Relaxed structures: SiC

Biaxial strain was applied to SiC in the (0001) plane. Positive strain is tensile. The atoms and the rest of the lattice relaxed, so that the only stress is the imposed one.

SiC (P63mc), -2.4% biaxial strain in the (0001) plane, relaxed in PBE (VASP):
{"group": "P6_3mc", "cell": {"a": 3.02, "c": 10.177}, "sites": [["C", "2a", 0, 0, 0.0012], ["C", "2b", "1/3", "2/3", 0.2507], ["Si", "2a", 0, 0, 0.1871], ["Si", "2b", "1/3", "2/3", 0.4371]]}
